Relaxed structures: Mg2SbAs3

Hydrostatic pressure was applied to Mg2SbAs3. The atoms and the lattice relaxed at each pressure.

Mg2SbAs3 (Cmc21), relaxed in HSE06 (VASP):
{"group": "Cmc2_1", "cell": {"a": 12.867, "b": 7.382, "c": 6.953}, "sites": [["As", "4a", 0, 0.3295, 0.1254], ["As", "8b", 0.1649, 0.1765, 0.618], ["Mg", "8b", 0.1687, 0.1574, 0.9926], ["Sb", "4a", 0, 0.3345, 0.507]]}

Mg2SbAs3 (Cmc21), at 0.5 GPa, relaxed in HSE06 (VASP):
{"group": "Cmc2_1", "cell": {"a": 12.829, "b": 7.356, "c": 6.93}, "sites": [["As", "4a", 0, 0.3287, 0.1249], ["As", "8b", 0.165, 0.1768, 0.6182], ["Mg", "8b", 0.1687, 0.1569, 0.9928], ["Sb", "4a", 0, 0.3348, 0.5068]]}

Mg2SbAs3 (Cmc21), at 0.5 GPa, relaxed in PBEsol (VASP):
{"group": "Cmc2_1", "cell": {"a": 12.843, "b": 7.341, "c": 6.933}, "sites": [["As", "4a", 0, 0.324, 0.1224], ["As", "8b", 0.1657, 0.1785, 0.6195], ["Mg", "8b", 0.1688, 0.155, 0.9932], ["Sb", "4a", 0, 0.3365, 0.5058]]}

Mg2SbAs3 (Cmc21), at 0.5 GPa, relaxed in r2SCAN (VASP):
{"group": "Cmc2_1", "cell": {"a": 12.824, "b": 7.353, "c": 6.95}, "sites": [["As", "4a", 0, 0.3274, 0.1235], ["As", "8b", 0.1655, 0.1756, 0.6192], ["Mg", "8b", 0.1689, 0.1576, 0.9926], ["Sb", "4a", 0, 0.3337, 0.5066]]}

Mg2SbAs3 (Cmc21), at 1 GPa, relaxed in HSE06 (VASP):
{"group": "Cmc2_1", "cell": {"a": 12.794, "b": 7.33, "c": 6.908}, "sites": [["As", "4a", 0, 0.3279, 0.1244], ["As", "8b", 0.1652, 0.1772, 0.6184], ["Mg", "8b", 0.1687, 0.1565, 0.9929], ["Sb", "4a", 0, 0.3351, 0.5065]]}

Mg2SbAs3 (Cmc21), at 1 GPa, relaxed in PBEsol (VASP):
{"group": "Cmc2_1", "cell": {"a": 12.81, "b": 7.312, "c": 6.909}, "sites": [["As", "4a", 0, 0.3225, 0.1217], ["As", "8b", 0.1658, 0.1796, 0.6198], ["Mg", "8b", 0.1688, 0.1539, 0.9934], ["Sb", "4a", 0, 0.3373, 0.5053]]}

Mg2SbAs3 (Cmc21), at 1 GPa, relaxed in r2SCAN (VASP):
{"group": "Cmc2_1", "cell": {"a": 12.789, "b": 7.327, "c": 6.928}, "sites": [["As", "4a", 0, 0.3265, 0.123], ["As", "8b", 0.1656, 0.176, 0.6194], ["Mg", "8b", 0.1689, 0.1571, 0.9927], ["Sb", "4a", 0, 0.3341, 0.5063]]}

Mg2SbAs3 (Cmc21), at 1.5 GPa, relaxed in HSE06 (VASP):
{"group": "Cmc2_1", "cell": {"a": 12.76, "b": 7.305, "c": 6.887}, "sites": [["As", "4a", 0, 0.327, 0.1239], ["As", "8b", 0.1653, 0.1777, 0.6187], ["Mg", "8b", 0.1687, 0.1559, 0.9931], ["Sb", "4a", 0, 0.3355, 0.5062]]}

Mg2SbAs3 (Cmc21), at 1.5 GPa, relaxed in PBEsol (VASP):
{"group": "Cmc2_1", "cell": {"a": 12.78, "b": 7.282, "c": 6.886}, "sites": [["As", "4a", 0, 0.3209, 0.1211], ["As", "8b", 0.1659, 0.1809, 0.6202], ["Mg", "8b", 0.1689, 0.1527, 0.9936], ["Sb", "4a", 0, 0.3381, 0.5048]]}

Mg2SbAs3 (Cmc21), at 1.5 GPa, relaxed in r2SCAN (VASP):
{"group": "Cmc2_1", "cell": {"a": 12.755, "b": 7.302, "c": 6.907}, "sites": [["As", "4a", 0, 0.3257, 0.1226], ["As", "8b", 0.1658, 0.1764, 0.6196], ["Mg", "8b", 0.169, 0.1567, 0.9929], ["Sb", "4a", 0, 0.3344, 0.506]]}

Mg2SbAs3 (Cmc21), at 2 GPa, relaxed in HSE06 (VASP):
{"group": "Cmc2_1", "cell": {"a": 12.728, "b": 7.28, "c": 6.866}, "sites": [["As", "4a", 0, 0.326, 0.1234], ["As", "8b", 0.1654, 0.1783, 0.619], ["Mg", "8b", 0.1687, 0.1553, 0.9932], ["Sb", "4a", 0, 0.3359, 0.5059]]}

Mg2SbAs3 (Cmc21), at 2 GPa, relaxed in PBEsol (VASP):
{"group": "Cmc2_1", "cell": {"a": 12.755, "b": 7.252, "c": 6.862}, "sites": [["As", "4a", 0, 0.3188, 0.1202], ["As", "8b", 0.166, 0.1829, 0.6207], ["Mg", "8b", 0.169, 0.1509, 0.9939], ["Sb", "4a", 0, 0.3395, 0.5041]]}

Mg2SbAs3 (Cmc21), at 2 GPa, relaxed in r2SCAN (VASP):
{"group": "Cmc2_1", "cell": {"a": 12.723, "b": 7.278, "c": 6.886}, "sites": [["As", "4a", 0, 0.3248, 0.1221], ["As", "8b", 0.1659, 0.177, 0.6199], ["Mg", "8b", 0.169, 0.1561, 0.993], ["Sb", "4a", 0, 0.3348, 0.5057]]}
